Relaxed structures: TaN

In TaN, one N atom in 18 was replaced by C, O or P. All runs used one cell of 36 atoms, in which the atoms and the lattice relaxed.

C substituting for N in TaN (P63/mmc), 1 in 18, relaxed in r2SCAN (VASP):
{"group": "R-3m", "cell": {"a": 8.881, "c": 16.864}, "sites": [["C", "3b", 0, 0, 0.5], ["N", "3a", 0, 0, 0], ["N", "6c", 0, 0, 0.1666], ["N", "6c", 0, 0, 0.3328], ["N", "18f", 0, 0.3336, 0], ["N", "18g", 0, 0.335, 0.5], ["Ta", "18h", 0.1107, 0.2213, 0.5824], ["Ta", "18h", 0.111, 0.5555, 0.5836], ["Ta", "18h", 0.111, 0.2221, 0.2501]]}

C substituting for N in TaN (P63/mmc), 1 in 18, relaxed in PBE (Quantum ESPRESSO):
{"group": "R-3m", "cell": {"a": 8.924, "c": 16.832}, "sites": [["C", "3b", 0, 0, 0.5], ["N", "3a", 0, 0, 0], ["N", "6c", 0, 0, 0.1666], ["N", "6c", 0, 0, 0.3328], ["N", "18f", 0, 0.3337, 0], ["N", "18g", 0, 0.3349, 0.5], ["Ta", "18h", 0.1107, 0.2213, 0.5825], ["Ta", "18h", 0.111, 0.5555, 0.5836], ["Ta", "18h", 0.1111, 0.2221, 0.25]]}

O substituting for N in TaN (P63/mmc), 1 in 18, relaxed in r2SCAN (VASP):
{"group": "R-3m", "cell": {"a": 8.847, "c": 17.01}, "sites": [["N", "3a", 0, 0, 0], ["N", "6c", 0, 0, 0.1668], ["N", "6c", 0, 0, 0.3333], ["N", "18f", 0, 0.333, 0], ["N", "18g", 0, 0.3314, 0.5], ["O", "3b", 0, 0, 0.5], ["Ta", "18h", 0.1079, 0.554, 0.2517], ["Ta", "18h", 0.1108, 0.5554, 0.9164], ["Ta", "18h", 0.1111, 0.2222, 0.9163]]}

O substituting for N in TaN (P63/mmc), 1 in 18, relaxed in PBE (Quantum ESPRESSO):
{"group": "R-3m", "cell": {"a": 8.893, "c": 16.978}, "sites": [["N", "3a", 0, 0, 0], ["N", "6c", 0, 0, 0.1668], ["N", "6c", 0, 0, 0.3334], ["N", "18f", 0, 0.333, 0], ["N", "18g", 0, 0.3314, 0.5], ["O", "3b", 0, 0, 0.5], ["Ta", "18h", 0.1077, 0.5538, 0.2518], ["Ta", "18h", 0.1109, 0.5554, 0.9165], ["Ta", "18h", 0.1111, 0.2222, 0.9163]]}

P substituting for N in TaN (P63/mmc), 1 in 18, relaxed in r2SCAN (VASP):
{"group": "R-3m", "cell": {"a": 8.938, "c": 17.095}, "sites": [["N", "3a", 0, 0, 0], ["N", "6c", 0, 0, 0.1665], ["N", "6c", 0, 0, 0.3293], ["N", "18f", 0, 0.3334, 0], ["N", "18g", 0, 0.3355, 0.5], ["P", "3b", 0, 0, 0.5], ["Ta", "18h", 0.1004, 0.5502, 0.2543], ["Ta", "18h", 0.1109, 0.2217, 0.249], ["Ta", "18h", 0.1109, 0.2219, 0.9164]]}

P substituting for N in TaN (P63/mmc), 1 in 18, relaxed in PBE (Quantum ESPRESSO):
{"group": "R-3m", "cell": {"a": 8.986, "c": 17.054}, "sites": [["N", "3a", 0, 0, 0], ["N", "6c", 0, 0, 0.1665], ["N", "6c", 0, 0, 0.3293], ["N", "18f", 0, 0.3337, 0], ["N", "18g", 0, 0.3352, 0.5], ["P", "3b", 0, 0, 0.5], ["Ta", "18h", 0.1, 0.55, 0.2545], ["Ta", "18h", 0.1109, 0.2217, 0.2489], ["Ta", "18h", 0.1109, 0.2218, 0.9164]]}
